Relaxed structures: WMoAl10

Biaxial strain was applied to WMoAl10 in the (10-10) plane. Positive strain is tensile. The atoms and the rest of the lattice relaxed, so that the only stress is the imposed one.

WMoAl10 (P312), -2% biaxial strain in the (10-10) plane, relaxed in PBE (VASP):
{"group": "C2", "cell": {"a": 4.813, "b": 8.609, "c": 8.707, "beta": 90.0}, "sites": [["Al", "2a", 0, 0.6669, 0], ["Al", "2a", 0, 0.9993, 0], ["Al", "2b", 0, 0.0008, 0.5], ["Al", "2b", 0, 0.3331, 0.5], ["Al", "4c", 0.1582, 0.4999, 0.7495], ["Al", "4c", 0.163, 0.1691, 0.749], ["Al", "4c", 0.1632, 0.831, 0.75], ["Mo", "2b", 0, 0.6665, 0.5], ["W", "2a", 0, 0.3334, 0]]}

WMoAl10 (P312), -1% biaxial strain in the (10-10) plane, relaxed in PBE (VASP):
{"group": "C2", "cell": {"a": 4.863, "b": 8.556, "c": 8.796, "beta": 90.0}, "sites": [["Al", "2a", 0, 0.6668, 0], ["Al", "2a", 0, 0.9996, 0], ["Al", "2b", 0, 0.0004, 0.5], ["Al", "2b", 0, 0.3332, 0.5], ["Al", "4c", 0.1603, 0.4999, 0.7495], ["Al", "4c", 0.1662, 0.1691, 0.7493], ["Al", "4c", 0.1665, 0.831, 0.7498], ["Mo", "2b", 0, 0.6666, 0.5], ["W", "2a", 0, 0.3333, 0]]}

WMoAl10 (P312), +1% biaxial strain in the (10-10) plane, relaxed in PBE (VASP):
{"group": "C2", "cell": {"a": 4.961, "b": 8.464, "c": 8.974, "beta": 90.0}, "sites": [["Al", "2a", 0, 0.3334, 0], ["Al", "2a", 0, 0.9995, 0], ["Al", "2b", 0, 0.0005, 0.5], ["Al", "2b", 0, 0.6666, 0.5], ["Al", "4c", 0.1628, 0.5002, 0.2503], ["Al", "4c", 0.1709, 0.8309, 0.2501], ["Al", "4c", 0.1715, 0.169, 0.2506], ["Mo", "2b", 0, 0.3334, 0.5], ["W", "2a", 0, 0.6666, 0]]}

WMoAl10 (P312), +2% biaxial strain in the (10-10) plane, relaxed in PBE (VASP):
{"group": "C2", "cell": {"a": 5.01, "b": 8.426, "c": 9.063, "beta": 90.0}, "sites": [["Al", "2a", 0, 0.0009, 0], ["Al", "2a", 0, 0.6666, 0], ["Al", "2b", 0, 0.3334, 0.5], ["Al", "2b", 0, 0.999, 0.5], ["Al", "4c", 0.1633, 0.4998, 0.7497], ["Al", "4c", 0.1727, 0.1691, 0.7502], ["Al", "4c", 0.1734, 0.8311, 0.7492], ["Mo", "2b", 0, 0.6666, 0.5], ["W", "2a", 0, 0.3335, 0]]}

WMoAl10 (P312), +2% biaxial strain in the (10-10) plane, other dimensions held, relaxed in PBE (VASP):
{"group": "C2", "cell": {"a": 5.01, "b": 8.507, "c": 9.063, "beta": 90.0}, "sites": [["Al", "2a", 0, 0.0007, 0], ["Al", "2a", 0, 0.6665, 0], ["Al", "2b", 0, 0.3335, 0.5], ["Al", "2b", 0, 0.9992, 0.5], ["Al", "4c", 0.1622, 0.4998, 0.7497], ["Al", "4c", 0.1717, 0.1695, 0.75], ["Al", "4c", 0.1725, 0.8307, 0.7494], ["Mo", "2b", 0, 0.6666, 0.5], ["W", "2a", 0, 0.3334, 0]]}
